Cubic VMo3Co4Si4 from first principles

VMo3Co4Si4 was derived from VCoSi (F-43m; itself made from CoSi2 by substitution) by replacing 75% of the V by Mo in an ordered pattern.

How was it computed?
PBE: plane-wave DFT (Quantum ESPRESSO), gave the structure
PET-OMat-S: machine-learned potential, relaxed for itself

Computing times, on virtual CPUs of a shared server
Method | k-points | One run
PBE (Quantum ESPRESSO) | 6×6×6 | 3.3 min on 8 CPUs
PET-OMat-S | n/a | under 1 s on 1 CPU
One run is the wall time to compute the 12-atom cell from scratch, at fixed geometry with those k-points, plus any analysis of its bands, orbitals and charges, which differs between methods.

The density of states is a broadened average over interpolated bands, and can be 20% or more from the value at the Fermi level itself. The orbitals' densities at the program's own Fermi level add up to more than the PBE density of states. Two such values in three are over 10% too low, and some by half. The spins were started parallel, and another order may lie lower.

Where are the atoms?
The crystal is cubic (P-43m). Its primitive cell in extended XYZ format, in Å:
12
Lattice="0 -3.9002 -3.9002 -5.5158 0 0 0 3.9002 -3.9002" pbc="T T T"
Si -4.137 0 -5.85
Si -1.379 -1.95 -3.9
Si -4.137 0 -1.95
Si -1.379 1.95 -3.9
Mo -1.379 0 -1.95
Mo -4.137 1.95 -3.9
Mo -1.379 0 -5.85
V -4.137 -1.95 -3.9
Co -5.511 -3.893 -3.9
Co -2.763 -1.95 -5.843
Co -5.511 -0.007 -3.9
Co -2.763 -1.95 -1.957

What does the calculation predict?
Formation energy (eV/atom): PBE gives −0.277, PET-OMat-S gives −0.303
Spin moment per atom (μB): PBE gives 0.15
Volume per atom (Å³): PBE gives 13.98, PET-OMat-S gives 13.96
Bulk modulus (GPa): PET-OMat-S gives 191
Density of states within 0.4 eV of E_F (states/eV per atom): PBE gives 0.91

It has no band gap in PBE, and the states at the Fermi level are mainly Mo d and Co d.

What is known of its stability?
At 0 K, PET-OMat-S finds no imaginary vibration at the zone centre.